Monoclinic TaMo3As4 from first principles

TaMo3As4 was built from TaMo3N4 (P2/m; itself made from MoN by substitution) by replacing N by As.

We optimised the atoms and lattice with plane-wave r2SCAN in VASP, keeping the symmetry. For comparison we relaxed it with PBE (Quantum ESPRESSO), the machine-learned potential SevenNet-0 and PBEsol (VASP).

Computing times, on virtual CPUs of a shared server
Method | k-points | One run
r2SCAN (VASP) | 7×12×6 | not given
r2SCAN (GPAW) | 7×12×6 | 11 min on 8 CPUs
PBE (Quantum ESPRESSO) | 7×12×6 | not given
PBEsol (VASP) | 7×12×6 | not given
r2SCAN+rVV10 (VASP) | 7×12×6 | not given
SevenNet-0 | n/a | under 1 s on 1 CPU
One run is the wall time to compute the 8-atom cell from scratch, at fixed geometry with those k-points, plus any analysis of its bands, orbitals and charges, which differs between methods.

A machine-learned potential finds that this structure, once disturbed, distorts and gains at least 89 meV per atom. The density of states is a broadened average over interpolated bands, and can be 20% or more from the value at the Fermi level itself.

data_TaMo3As4
_symmetry_space_group_name_H-M 'P2/m'
_symmetry_Int_Tables_number 10
_cell_length_a 5.812
_cell_length_b 3.359
_cell_length_c 6.76
_cell_angle_alpha 90
_cell_angle_beta 90.01
_cell_angle_gamma 90
loop_
_atom_site_label
_atom_site_fract_x
_atom_site_fract_y
_atom_site_fract_z
As1 0.1647 0.5 0.2522
As2 0.6684 0 0.2525
Mo1 0 0 0
Mo2 0 0 0.5
Mo3 0.5 0.5 0.5
Ta1 0.5 0.5 0

Property | Method and value
Formation energy (eV/atom) | r2SCAN gives −0.300, PBE gives −0.234, SevenNet-0 gives −0.325, PBEsol gives −0.307
Volume per atom (Å³) | r2SCAN gives 16.50, PBE gives 16.68, SevenNet-0 gives 16.72, PBEsol gives 16.13
Bulk modulus (GPa) | SevenNet-0 gives 169
Density of states at E_F (states/eV per atom) | r2SCAN gives 0.47, PBE gives 0.52, PBEsol gives 0.49

It has no band gap in r2SCAN, and the states at the Fermi level are mainly Mo d.

At 0 K, SevenNet-0 finds it unstable, with imaginary vibration at the zone centre (down to 85i cm⁻¹).